Relaxed structures: In2GaAlP4

The amount of Sn in In2GaAlP4 was varied, by putting it in place of one In atom in cells of 32 and 16 atoms. In each cell the atoms and the lattice relaxed.

Sn substituting for In in In2GaAlP4 (P-4m2), 12.5% Sn, relaxed in r2SCAN (VASP):
32
Lattice="0 8.0272 0 -8.0299 0 0 -4.015 4.0136 11.4367" pbc="T T T"
P -8.067 2.007 1.286
P -3.978 2.007 1.286
P -8.036 6.02 1.31
P -4.008 6.02 1.31
In -6.022 6.02 2.838
Sn -6.022 2.007 2.857
In -2.007 2.007 2.887
In -2.007 6.02 2.862
P -6.022 4.047 4.445
P -2.007 4.021 4.422
P -6.022 7.994 4.445
P -2.007 8.02 4.422
Al -8.042 4.017 5.732
Al -4.003 4.017 5.732
Al -8.042 8.024 5.732
Al -4.003 8.024 5.732
P -8.03 6.02 7.022
P -4.015 6.02 7.022
P -8.034 10.034 7.012
P -4.011 10.034 7.012
In -10.037 6.02 8.583
In -6.022 6.02 8.575
In -10.037 10.034 8.579
In -6.022 10.034 8.563
P -10.037 4.013 10.134
P -6.022 4.01 10.119
P -10.037 8.028 10.134
P -6.022 8.03 10.119
Ga -8.026 8.044 11.422
Ga -4.019 8.044 11.422
Ga -8.026 12.024 11.422
Ga -4.019 12.024 11.422

Sn substituting for In in In2GaAlP4 (P-4m2), 12.5% Sn, relaxed in PBEsol (VASP):
32
Lattice="0 8.0129 0 -8.0126 0 0 -4.0063 4.0064 11.3829" pbc="T T T"
P -8.047 2.003 1.282
P -3.972 2.003 1.282
P -8.02 6.01 1.3
P -3.999 6.01 1.3
Sn -6.009 2.003 2.842
In -6.009 6.01 2.816
In -2.003 6.01 2.844
In -2.003 2.003 2.875
P -6.009 4.039 4.412
P -2.003 4.015 4.396
P -6.009 7.98 4.412
P -2.003 8.004 4.396
Al -8.025 4.008 5.705
Al -3.994 4.008 5.705
Al -8.025 8.012 5.705
Al -3.994 8.012 5.705
P -8.009 6.01 6.992
P -4.01 6.01 6.992
P -8.013 10.016 6.989
P -4.005 10.016 6.989
In -10.016 6.01 8.539
In -6.009 6.01 8.538
In -10.016 10.016 8.542
In -6.009 10.016 8.535
P -10.016 4.009 10.084
P -6.009 4.008 10.078
P -10.016 8.011 10.084
P -6.009 8.011 10.078
Ga -8.011 8.028 11.369
Ga -4.007 8.028 11.369
Ga -8.011 12.004 11.369
Ga -4.007 12.004 11.369

Sn substituting for In in In2GaAlP4 (P-4m2), 12.5% Sn, relaxed in LDA (CP2K):
32
Lattice="0 7.963 0 -7.964 0 0 -3.982 3.9815 11.2772" pbc="T T T"
P -7.982 1.991 1.288
P -3.964 1.991 1.288
P -7.971 5.972 1.288
P -3.975 5.972 1.288
Sn -5.973 1.991 2.814
In -5.973 5.972 2.788
In -1.991 5.972 2.819
In -1.991 1.991 2.855
P -5.973 3.996 4.357
P -1.991 3.99 4.362
P -5.973 7.949 4.357
P -1.991 7.954 4.362
Al -7.975 3.975 5.648
Al -3.972 3.975 5.648
Al -7.975 7.969 5.648
Al -3.972 7.969 5.648
P -7.951 5.972 6.909
P -3.995 5.972 6.909
P -7.96 9.954 6.926
P -3.986 9.954 6.926
In -9.955 5.972 8.44
In -5.973 5.972 8.459
In -9.955 9.954 8.461
In -5.973 9.954 8.472
P -9.955 3.988 9.984
P -5.973 3.991 9.997
P -9.955 7.956 9.984
P -5.973 7.953 9.997
Ga -11.939 7.977 11.268
Ga -7.971 7.977 11.268
Ga -11.939 11.931 11.268
Ga -7.971 11.931 11.268

Sn substituting for In in In2GaAlP4 (P-4m2), 25% Sn, relaxed in r2SCAN (VASP):
16
Lattice="-4.0215 4.0103 0 -4.0215 -4.0103 0 0 4.0103 11.4615" pbc="T T T"
P -4.042 -2.005 1.302
P -4.001 2.005 1.302
Sn -6.032 2.005 2.867
In -2.011 2.005 2.869
P -6.032 -0.018 4.448
P -2.011 0.018 4.448
Al -4.021 0 5.751
Al -4.021 4.01 5.751
P -4.021 2.005 7.032
P -4.021 6.016 7.032
In -6.032 2.005 8.598
In -2.011 2.005 8.591
P -6.032 4.011 10.15
P -2.011 4.01 10.15
Ga -4.021 0 11.433
Ga -4.021 4.01 11.433

Sn substituting for In in In2GaAlP4 (P-4m2), 25% Sn, relaxed in PBEsol (VASP):
16
Lattice="-4.0012 3.9955 0 -4.0012 -3.9955 0 0 3.9955 11.4284" pbc="T T T"
P -4.017 -1.998 1.299
P -3.986 1.998 1.299
Sn -6.002 1.998 2.856
In -2.001 1.998 2.857
P -6.002 -0.014 4.421
P -2.001 0.014 4.421
Al -4.001 0 5.734
Al -4.001 3.996 5.734
P -3.995 1.998 7.018
P -4.008 5.993 7.018
In -6.002 1.998 8.567
In -2.001 1.998 8.578
P -6.002 3.989 10.124
P -2.001 4.002 10.124
Ga -4.001 0 11.403
Ga -4.001 3.996 11.403

Sn substituting for In in In2GaAlP4 (P-4m2), 25% Sn, relaxed in LDA (CP2K):
16
Lattice="-3.9728 3.9677 0 -3.9728 -3.9677 0 0 3.9677 11.3355" pbc="T T T"
P -3.977 -1.984 1.299
P -3.969 1.984 1.299
Sn -5.959 1.984 2.833
In -1.986 1.984 2.835
P -5.959 -0.003 4.379
P -1.986 0.003 4.379
Al -3.973 0 5.684
Al -3.973 3.968 5.684
P -3.96 1.984 6.954
P -3.985 5.952 6.954
In -5.959 1.984 8.488
In -1.986 1.984 8.516
P -5.959 3.956 10.044
P -1.986 3.98 10.044
Ga -3.973 0 11.315
Ga -3.973 3.968 11.315
